Relaxed structures: SnGe4SSe4

A uniaxial stress strained SnGe4SSe4 along [0001]. Positive strain is tensile. Indices refer to the conventional cell of the ordered crystal (R3m). The atoms and the rest of the lattice relaxed, so that the only stress is the imposed one.

SnGe4SSe4 (R3m), relaxed in r2SCAN (our DFT code):
{"group": "R3m", "cell": {"a": 3.936, "c": 54.091}, "sites": [["Ge", "3a", 0, 0, 0.1956], ["Ge", "3a", 0, 0, 0.3981], ["Ge", "3a", 0, 0, 0.5945], ["Ge", "3a", 0, 0, 0.7968], ["S", "3a", 0, 0, 0.3009], ["Se", "3a", 0, 0, 0.1057], ["Se", "3a", 0, 0, 0.5044], ["Se", "3a", 0, 0, 0.7069], ["Se", "3a", 0, 0, 0.9033], ["Sn", "3a", 0, 0, 0.9937]]}

SnGe4SSe4 (R3m), relaxed in LDA (VASP) (doubtful: it relaxed to a cell whose proportions differ from the given one's by over 8%):
{"group": "R3m", "cell": {"a": 3.922, "c": 49.062}, "sites": [["Ge", "3a", 0, 0, 0.2011], ["Ge", "3a", 0, 0, 0.4028], ["Ge", "3a", 0, 0, 0.6001], ["Ge", "3a", 0, 0, 0.8019], ["S", "3a", 0, 0, 0.7016], ["Se", "3a", 0, 0, 0.0984], ["Se", "3a", 0, 0, 0.2957], ["Se", "3a", 0, 0, 0.4976], ["Se", "3a", 0, 0, 0.8967], ["Sn", "3a", 0, 0, 0.0041]]}

SnGe4SSe4 (R3m), relaxed in SG4 (VASP) (doubtful: it relaxed to a cell whose proportions differ from the given one's by over 8%):
{"group": "R3m", "cell": {"a": 3.924, "c": 48.944}, "sites": [["Ge", "3a", 0, 0, 0.2007], ["Ge", "3a", 0, 0, 0.4027], ["Ge", "3a", 0, 0, 0.5997], ["Ge", "3a", 0, 0, 0.8017], ["S", "3a", 0, 0, 0.7022], ["Se", "3a", 0, 0, 0.0987], ["Se", "3a", 0, 0, 0.2957], ["Se", "3a", 0, 0, 0.4978], ["Se", "3a", 0, 0, 0.8968], ["Sn", "3a", 0, 0, 0.004]]}

SnGe4SSe4 (R3m), -1% uniaxial strain along [0001], relaxed in r2SCAN (our DFT code):
{"group": "R3m", "cell": {"a": 3.943, "c": 53.547}, "sites": [["Ge", "3a", 0, 0, 0.1958], ["Ge", "3a", 0, 0, 0.3982], ["Ge", "3a", 0, 0, 0.5947], ["Ge", "3a", 0, 0, 0.7969], ["S", "3a", 0, 0, 0.3008], ["Se", "3a", 0, 0, 0.1055], ["Se", "3a", 0, 0, 0.5043], ["Se", "3a", 0, 0, 0.7067], ["Se", "3a", 0, 0, 0.9032], ["Sn", "3a", 0, 0, 0.9938]]}

SnGe4SSe4 (R3m), -1% uniaxial strain along [0001], relaxed in PBEsol (our DFT code) (doubtful: it relaxed to a cell whose proportions differ from the given one's by over 8%):
{"group": "R3m", "cell": {"a": 3.949, "c": 49.211}, "sites": [["Ge", "3a", 0, 0, 0.1979], ["Ge", "3a", 0, 0, 0.3998], ["Ge", "3a", 0, 0, 0.597], ["Ge", "3a", 0, 0, 0.7988], ["S", "3a", 0, 0, 0.2985], ["Se", "3a", 0, 0, 0.1036], ["Se", "3a", 0, 0, 0.5026], ["Se", "3a", 0, 0, 0.7046], ["Se", "3a", 0, 0, 0.9017], ["Sn", "3a", 0, 0, 0.9956]]}

SnGe4SSe4 (R3m), -1% uniaxial strain along [0001], relaxed in LDA (VASP) (doubtful: it relaxed to a cell whose proportions differ from the given one's by over 8%):
{"group": "R3m", "cell": {"a": 3.931, "c": 48.575}, "sites": [["Ge", "3a", 0, 0, 0.2009], ["Ge", "3a", 0, 0, 0.4026], ["Ge", "3a", 0, 0, 0.6], ["Ge", "3a", 0, 0, 0.8017], ["S", "3a", 0, 0, 0.7018], ["Se", "3a", 0, 0, 0.0985], ["Se", "3a", 0, 0, 0.296], ["Se", "3a", 0, 0, 0.4977], ["Se", "3a", 0, 0, 0.8969], ["Sn", "3a", 0, 0, 0.004]]}

SnGe4SSe4 (R3m), -1% uniaxial strain along [0001], relaxed in SG4 (VASP) (doubtful: it relaxed to a cell whose proportions differ from the given one's by over 8%):
{"group": "R3m", "cell": {"a": 3.933, "c": 48.501}, "sites": [["Ge", "3a", 0, 0, 0.2006], ["Ge", "3a", 0, 0, 0.4025], ["Ge", "3a", 0, 0, 0.5995], ["Ge", "3a", 0, 0, 0.8015], ["S", "3a", 0, 0, 0.7024], ["Se", "3a", 0, 0, 0.0989], ["Se", "3a", 0, 0, 0.2959], ["Se", "3a", 0, 0, 0.498], ["Se", "3a", 0, 0, 0.8969], ["Sn", "3a", 0, 0, 0.0039]]}

SnGe4SSe4 (R3m), -1% uniaxial strain along [0001], relaxed in HSE06 (our DFT code):
{"group": "R3m", "cell": {"a": 3.953, "c": 52.354}, "sites": [["Ge", "3a", 0, 0, 0.2027], ["Ge", "3a", 0, 0, 0.4048], ["Ge", "3a", 0, 0, 0.6015], ["Ge", "3a", 0, 0, 0.8038], ["S", "3a", 0, 0, 0.6996], ["Se", "3a", 0, 0, 0.0971], ["Se", "3a", 0, 0, 0.2937], ["Se", "3a", 0, 0, 0.4961], ["Se", "3a", 0, 0, 0.895], ["Sn", "3a", 0, 0, 0.0058]]}

SnGe4SSe4 (R3m), -2% uniaxial strain along [0001], relaxed in r2SCAN (our DFT code):
{"group": "R3m", "cell": {"a": 3.951, "c": 53.006}, "sites": [["Ge", "3a", 0, 0, 0.1959], ["Ge", "3a", 0, 0, 0.3982], ["Ge", "3a", 0, 0, 0.5949], ["Ge", "3a", 0, 0, 0.797], ["S", "3a", 0, 0, 0.3007], ["Se", "3a", 0, 0, 0.1053], ["Se", "3a", 0, 0, 0.5042], ["Se", "3a", 0, 0, 0.7065], ["Se", "3a", 0, 0, 0.9032], ["Sn", "3a", 0, 0, 0.994]]}

SnGe4SSe4 (R3m), -2% uniaxial strain along [0001], relaxed in PBEsol (our DFT code) (doubtful: it relaxed to a cell whose proportions differ from the given one's by over 8%):
{"group": "R3m", "cell": {"a": 3.959, "c": 48.714}, "sites": [["Ge", "3a", 0, 0, 0.2011], ["Ge", "3a", 0, 0, 0.4028], ["Ge", "3a", 0, 0, 0.6001], ["Ge", "3a", 0, 0, 0.802], ["S", "3a", 0, 0, 0.7017], ["Se", "3a", 0, 0, 0.0984], ["Se", "3a", 0, 0, 0.2957], ["Se", "3a", 0, 0, 0.4976], ["Se", "3a", 0, 0, 0.8966], ["Sn", "3a", 0, 0, 0.0042]]}

SnGe4SSe4 (R3m), -2% uniaxial strain along [0001], relaxed in LDA (VASP) (doubtful: it relaxed to a cell whose proportions differ from the given one's by over 8%):
{"group": "R3m", "cell": {"a": 3.942, "c": 48.084}, "sites": [["Ge", "3a", 0, 0, 0.2007], ["Ge", "3a", 0, 0, 0.4023], ["Ge", "3a", 0, 0, 0.5998], ["Ge", "3a", 0, 0, 0.8015], ["S", "3a", 0, 0, 0.702], ["Se", "3a", 0, 0, 0.0987], ["Se", "3a", 0, 0, 0.2962], ["Se", "3a", 0, 0, 0.4979], ["Se", "3a", 0, 0, 0.8971], ["Sn", "3a", 0, 0, 0.0038]]}

SnGe4SSe4 (R3m), -2% uniaxial strain along [0001], relaxed in SG4 (VASP) (doubtful: it relaxed to a cell whose proportions differ from the given one's by over 8%):
{"group": "R3m", "cell": {"a": 3.945, "c": 48.011}, "sites": [["Ge", "3a", 0, 0, 0.2003], ["Ge", "3a", 0, 0, 0.4022], ["Ge", "3a", 0, 0, 0.5993], ["Ge", "3a", 0, 0, 0.8012], ["S", "3a", 0, 0, 0.7026], ["Se", "3a", 0, 0, 0.0991], ["Se", "3a", 0, 0, 0.2962], ["Se", "3a", 0, 0, 0.4982], ["Se", "3a", 0, 0, 0.8972], ["Sn", "3a", 0, 0, 0.0037]]}

SnGe4SSe4 (R3m), -2% uniaxial strain along [0001], relaxed in HSE06 (our DFT code):
{"group": "R3m", "cell": {"a": 3.961, "c": 51.825}, "sites": [["Ge", "3a", 0, 0, 0.1964], ["Ge", "3a", 0, 0, 0.3986], ["Ge", "3a", 0, 0, 0.5954], ["Ge", "3a", 0, 0, 0.7974], ["S", "3a", 0, 0, 0.3003], ["Se", "3a", 0, 0, 0.1049], ["Se", "3a", 0, 0, 0.5038], ["Se", "3a", 0, 0, 0.7061], ["Se", "3a", 0, 0, 0.9028], ["Sn", "3a", 0, 0, 0.9944]]}

SnGe4SSe4 (R3m), -3% uniaxial strain along [0001], relaxed in r2SCAN (our DFT code):
{"group": "R3m", "cell": {"a": 3.959, "c": 52.465}, "sites": [["Ge", "3a", 0, 0, 0.196], ["Ge", "3a", 0, 0, 0.3983], ["Ge", "3a", 0, 0, 0.5951], ["Ge", "3a", 0, 0, 0.7971], ["S", "3a", 0, 0, 0.3006], ["Se", "3a", 0, 0, 0.1052], ["Se", "3a", 0, 0, 0.5041], ["Se", "3a", 0, 0, 0.7063], ["Se", "3a", 0, 0, 0.9031], ["Sn", "3a", 0, 0, 0.9942]]}

SnGe4SSe4 (R3m), -3% uniaxial strain along [0001], relaxed in PBEsol (our DFT code) (doubtful: it relaxed to a cell whose proportions differ from the given one's by over 8%):
{"group": "R3m", "cell": {"a": 3.97, "c": 48.217}, "sites": [["Ge", "3a", 0, 0, 0.1983], ["Ge", "3a", 0, 0, 0.4001], ["Ge", "3a", 0, 0, 0.5974], ["Ge", "3a", 0, 0, 0.7992], ["S", "3a", 0, 0, 0.2981], ["Se", "3a", 0, 0, 0.1031], ["Se", "3a", 0, 0, 0.5022], ["Se", "3a", 0, 0, 0.7041], ["Se", "3a", 0, 0, 0.9014], ["Sn", "3a", 0, 0, 0.996]]}

SnGe4SSe4 (R3m), -3% uniaxial strain along [0001], relaxed in LDA (VASP) (doubtful: it relaxed to a cell whose proportions differ from the given one's by over 8%):
{"group": "R3m", "cell": {"a": 3.952, "c": 47.593}, "sites": [["Ge", "3a", 0, 0, 0.1987], ["Ge", "3a", 0, 0, 0.4004], ["Ge", "3a", 0, 0, 0.5979], ["Ge", "3a", 0, 0, 0.7995], ["S", "3a", 0, 0, 0.2978], ["Se", "3a", 0, 0, 0.1027], ["Se", "3a", 0, 0, 0.5019], ["Se", "3a", 0, 0, 0.7035], ["Se", "3a", 0, 0, 0.9011], ["Sn", "3a", 0, 0, 0.9964]]}

SnGe4SSe4 (R3m), -3% uniaxial strain along [0001], relaxed in SG4 (VASP) (doubtful: it relaxed to a cell whose proportions differ from the given one's by over 8%):
{"group": "R3m", "cell": {"a": 3.956, "c": 47.522}, "sites": [["Ge", "3a", 0, 0, 0.199], ["Ge", "3a", 0, 0, 0.4009], ["Ge", "3a", 0, 0, 0.5981], ["Ge", "3a", 0, 0, 0.7999], ["S", "3a", 0, 0, 0.2971], ["Se", "3a", 0, 0, 0.1025], ["Se", "3a", 0, 0, 0.5016], ["Se", "3a", 0, 0, 0.7035], ["Se", "3a", 0, 0, 0.9007], ["Sn", "3a", 0, 0, 0.9965]]}

SnGe4SSe4 (R3m), -3% uniaxial strain along [0001], relaxed in HSE06 (our DFT code):
{"group": "R3m", "cell": {"a": 3.97, "c": 51.296}, "sites": [["Ge", "3a", 0, 0, 0.2025], ["Ge", "3a", 0, 0, 0.4044], ["Ge", "3a", 0, 0, 0.6013], ["Ge", "3a", 0, 0, 0.8035], ["S", "3a", 0, 0, 0.6999], ["Se", "3a", 0, 0, 0.0973], ["Se", "3a", 0, 0, 0.2941], ["Se", "3a", 0, 0, 0.4963], ["Se", "3a", 0, 0, 0.8953], ["Sn", "3a", 0, 0, 0.0054]]}

SnGe4SSe4 (R3m), -3% uniaxial strain along [0001], other dimensions held, relaxed in r2SCAN (our DFT code):
{"group": "R3m", "cell": {"a": 3.935, "c": 52.465}, "sites": [["Ge", "3a", 0, 0, 0.2028], ["Ge", "3a", 0, 0, 0.4049], ["Ge", "3a", 0, 0, 0.6016], ["Ge", "3a", 0, 0, 0.8039], ["S", "3a", 0, 0, 0.6995], ["Se", "3a", 0, 0, 0.097], ["Se", "3a", 0, 0, 0.2937], ["Se", "3a", 0, 0, 0.496], ["Se", "3a", 0, 0, 0.8949], ["Sn", "3a", 0, 0, 0.0058]]}

SnGe4SSe4 (R3m), -3% uniaxial strain along [0001], other dimensions held, relaxed in PBEsol (our DFT code) (doubtful: it relaxed to a cell whose proportions differ from the given one's by over 8%):
{"group": "R3m", "cell": {"a": 3.94, "c": 48.217}, "sites": [["Ge", "3a", 0, 0, 0.2007], ["Ge", "3a", 0, 0, 0.4024], ["Ge", "3a", 0, 0, 0.5997], ["Ge", "3a", 0, 0, 0.8016], ["S", "3a", 0, 0, 0.7021], ["Se", "3a", 0, 0, 0.0987], ["Se", "3a", 0, 0, 0.296], ["Se", "3a", 0, 0, 0.4979], ["Se", "3a", 0, 0, 0.897], ["Sn", "3a", 0, 0, 0.0039]]}

SnGe4SSe4 (R3m), -3% uniaxial strain along [0001], other dimensions held, relaxed in LDA (VASP) (doubtful: it relaxed to a cell whose proportions differ from the given one's by over 8%):
{"group": "R3m", "cell": {"a": 3.921, "c": 47.593}, "sites": [["Ge", "3a", 0, 0, 0.1989], ["Ge", "3a", 0, 0, 0.4007], ["Ge", "3a", 0, 0, 0.5981], ["Ge", "3a", 0, 0, 0.7997], ["S", "3a", 0, 0, 0.2975], ["Se", "3a", 0, 0, 0.1026], ["Se", "3a", 0, 0, 0.5017], ["Se", "3a", 0, 0, 0.7034], ["Se", "3a", 0, 0, 0.9009], ["Sn", "3a", 0, 0, 0.9965]]}

SnGe4SSe4 (R3m), -3% uniaxial strain along [0001], other dimensions held, relaxed in SG4 (VASP) (doubtful: it relaxed to a cell whose proportions differ from the given one's by over 8%):
{"group": "R3m", "cell": {"a": 3.923, "c": 47.522}, "sites": [["Ge", "3a", 0, 0, 0.1998], ["Ge", "3a", 0, 0, 0.4017], ["Ge", "3a", 0, 0, 0.5988], ["Ge", "3a", 0, 0, 0.8008], ["S", "3a", 0, 0, 0.7032], ["Se", "3a", 0, 0, 0.0995], ["Se", "3a", 0, 0, 0.2966], ["Se", "3a", 0, 0, 0.4986], ["Se", "3a", 0, 0, 0.8976], ["Sn", "3a", 0, 0, 0.0033]]}

SnGe4SSe4 (R3m), -3% uniaxial strain along [0001], other dimensions held, relaxed in HSE06 (our DFT code):
{"group": "R3m", "cell": {"a": 3.945, "c": 51.296}, "sites": [["Ge", "3a", 0, 0, 0.2024], ["Ge", "3a", 0, 0, 0.4044], ["Ge", "3a", 0, 0, 0.6012], ["Ge", "3a", 0, 0, 0.8034], ["S", "3a", 0, 0, 0.7], ["Se", "3a", 0, 0, 0.0974], ["Se", "3a", 0, 0, 0.2942], ["Se", "3a", 0, 0, 0.4964], ["Se", "3a", 0, 0, 0.8953], ["Sn", "3a", 0, 0, 0.0054]]}
